Relaxed structures: In3Se2S

Hydrostatic pressure was applied to In3Se2S. The atoms and the lattice relaxed at each pressure.

In3Se2S (P3m1), relaxed in HSE06+D3 (VASP):
{"group": "P3m1", "cell": {"a": 3.976, "c": 25.425}, "sites": [["In", "1a", 0, 0, 0.1043], ["In", "1a", 0, 0, 0.9945], ["In", "1b", "1/3", "2/3", 0.6745], ["In", "1b", "1/3", "2/3", 0.7844], ["In", "1c", "2/3", "1/3", 0.3347], ["In", "1c", "2/3", "1/3", 0.4442], ["S", "1a", 0, 0, 0.8272], ["S", "1c", "2/3", "1/3", 0.9516], ["Se", "1a", 0, 0, 0.6243], ["Se", "1b", "1/3", "2/3", 0.2844], ["Se", "1b", "1/3", "2/3", 0.4945], ["Se", "1c", "2/3", "1/3", 0.1545]]}

In3Se2S (P3m1), relaxed in rev-vdW-DF2 (Quantum ESPRESSO):
{"group": "P3m1", "cell": {"a": 4.005, "c": 24.818}, "sites": [["In", "1a", 0, 0, 0.105], ["In", "1a", 0, 0, 0.9919], ["In", "1b", "1/3", "2/3", 0.6739], ["In", "1b", "1/3", "2/3", 0.7869], ["In", "1c", "2/3", "1/3", 0.3331], ["In", "1c", "2/3", "1/3", 0.4459], ["S", "1a", 0, 0, 0.832], ["S", "1c", "2/3", "1/3", 0.9468], ["Se", "1a", 0, 0, 0.621], ["Se", "1b", "1/3", "2/3", 0.2802], ["Se", "1b", "1/3", "2/3", 0.4987], ["Se", "1c", "2/3", "1/3", 0.1578]]}

In3Se2S (P3m1), at 1.5 GPa, relaxed in HSE06+D3 (VASP):
{"group": "P3m1", "cell": {"a": 3.936, "c": 24.443}, "sites": [["In", "1a", 0, 0, 0.106], ["In", "1a", 0, 0, 0.9927], ["In", "1b", "1/3", "2/3", 0.6729], ["In", "1b", "1/3", "2/3", 0.7862], ["In", "1c", "2/3", "1/3", 0.3329], ["In", "1c", "2/3", "1/3", 0.4459], ["S", "1a", 0, 0, 0.8312], ["S", "1c", "2/3", "1/3", 0.9477], ["Se", "1a", 0, 0, 0.6202], ["Se", "1b", "1/3", "2/3", 0.2802], ["Se", "1b", "1/3", "2/3", 0.4986], ["Se", "1c", "2/3", "1/3", 0.1586]]}

In3Se2S (P3m1), at 1.5 GPa, relaxed in rev-vdW-DF2 (Quantum ESPRESSO):
{"group": "P3m1", "cell": {"a": 3.961, "c": 24.172}, "sites": [["In", "1a", 0, 0, 0.1061], ["In", "1a", 0, 0, 0.9911], ["In", "1b", "1/3", "2/3", 0.6729], ["In", "1b", "1/3", "2/3", 0.7878], ["In", "1c", "2/3", "1/3", 0.332], ["In", "1c", "2/3", "1/3", 0.4468], ["S", "1a", 0, 0, 0.8345], ["S", "1c", "2/3", "1/3", 0.9444], ["Se", "1a", 0, 0, 0.6181], ["Se", "1b", "1/3", "2/3", 0.2773], ["Se", "1b", "1/3", "2/3", 0.5015], ["Se", "1c", "2/3", "1/3", 0.1607]]}

In3Se2S (P3m1), at 1.5 GPa, relaxed in r2SCAN+D3(BJ) (VASP):
{"group": "P3m1", "cell": {"a": 3.935, "c": 24.29}, "sites": [["In", "1a", 0, 0, 0.1056], ["In", "1a", 0, 0, 0.9917], ["In", "1b", "1/3", "2/3", 0.6732], ["In", "1b", "1/3", "2/3", 0.7871], ["In", "1c", "2/3", "1/3", 0.3326], ["In", "1c", "2/3", "1/3", 0.4462], ["S", "1a", 0, 0, 0.8329], ["S", "1c", "2/3", "1/3", 0.946], ["Se", "1a", 0, 0, 0.6197], ["Se", "1b", "1/3", "2/3", 0.279], ["Se", "1b", "1/3", "2/3", 0.4997], ["Se", "1c", "2/3", "1/3", 0.1591]]}

In3Se2S (P3m1), at 3 GPa, relaxed in HSE06+D3 (VASP):
{"group": "P3m1", "cell": {"a": 3.901, "c": 23.948}, "sites": [["In", "1a", 0, 0, 0.1066], ["In", "1a", 0, 0, 0.9918], ["In", "1b", "1/3", "2/3", 0.6723], ["In", "1b", "1/3", "2/3", 0.787], ["In", "1c", "2/3", "1/3", 0.3322], ["In", "1c", "2/3", "1/3", 0.4467], ["S", "1a", 0, 0, 0.8333], ["S", "1c", "2/3", "1/3", 0.9456], ["Se", "1a", 0, 0, 0.6181], ["Se", "1b", "1/3", "2/3", 0.278], ["Se", "1b", "1/3", "2/3", 0.5008], ["Se", "1c", "2/3", "1/3", 0.1607]]}

In3Se2S (P3m1), at 3 GPa, relaxed in rev-vdW-DF2 (Quantum ESPRESSO):
{"group": "P3m1", "cell": {"a": 3.921, "c": 23.8}, "sites": [["In", "1a", 0, 0, 0.1065], ["In", "1a", 0, 0, 0.9907], ["In", "1b", "1/3", "2/3", 0.6725], ["In", "1b", "1/3", "2/3", 0.7882], ["In", "1c", "2/3", "1/3", 0.3317], ["In", "1c", "2/3", "1/3", 0.4472], ["S", "1a", 0, 0, 0.836], ["S", "1c", "2/3", "1/3", 0.9428], ["Se", "1a", 0, 0, 0.6163], ["Se", "1b", "1/3", "2/3", 0.2756], ["Se", "1b", "1/3", "2/3", 0.5032], ["Se", "1c", "2/3", "1/3", 0.1624]]}

In3Se2S (P3m1), at 6 GPa, relaxed in HSE06+D3 (VASP):
{"group": "P3m1", "cell": {"a": 3.838, "c": 23.386}, "sites": [["In", "1a", 0, 0, 0.1071], ["In", "1a", 0, 0, 0.991], ["In", "1b", "1/3", "2/3", 0.6719], ["In", "1b", "1/3", "2/3", 0.7879], ["In", "1c", "2/3", "1/3", 0.3315], ["In", "1c", "2/3", "1/3", 0.4473], ["S", "1a", 0, 0, 0.836], ["S", "1c", "2/3", "1/3", 0.9429], ["Se", "1a", 0, 0, 0.6156], ["Se", "1b", "1/3", "2/3", 0.2753], ["Se", "1b", "1/3", "2/3", 0.5035], ["Se", "1c", "2/3", "1/3", 0.1632]]}

In3Se2S (P3m1), at 6 GPa, relaxed in rev-vdW-DF2 (Quantum ESPRESSO):
{"group": "P3m1", "cell": {"a": 3.85, "c": 23.336}, "sites": [["In", "1a", 0, 0, 0.1068], ["In", "1a", 0, 0, 0.9905], ["In", "1b", "1/3", "2/3", 0.6722], ["In", "1b", "1/3", "2/3", 0.7885], ["In", "1c", "2/3", "1/3", 0.3315], ["In", "1c", "2/3", "1/3", 0.4476], ["S", "1a", 0, 0, 0.8381], ["S", "1c", "2/3", "1/3", 0.9406], ["Se", "1a", 0, 0, 0.6141], ["Se", "1b", "1/3", "2/3", 0.2733], ["Se", "1b", "1/3", "2/3", 0.5054], ["Se", "1c", "2/3", "1/3", 0.1645]]}

In3Se2S (P3m1), at 6 GPa, relaxed in r2SCAN+D3(BJ) (VASP):
{"group": "P3m1", "cell": {"a": 3.838, "c": 23.399}, "sites": [["In", "1a", 0, 0, 0.1066], ["In", "1a", 0, 0, 0.9908], ["In", "1b", "1/3", "2/3", 0.6724], ["In", "1b", "1/3", "2/3", 0.7881], ["In", "1c", "2/3", "1/3", 0.3317], ["In", "1c", "2/3", "1/3", 0.4473], ["S", "1a", 0, 0, 0.8366], ["S", "1c", "2/3", "1/3", 0.9422], ["Se", "1a", 0, 0, 0.6157], ["Se", "1b", "1/3", "2/3", 0.275], ["Se", "1b", "1/3", "2/3", 0.5037], ["Se", "1c", "2/3", "1/3", 0.1631]]}
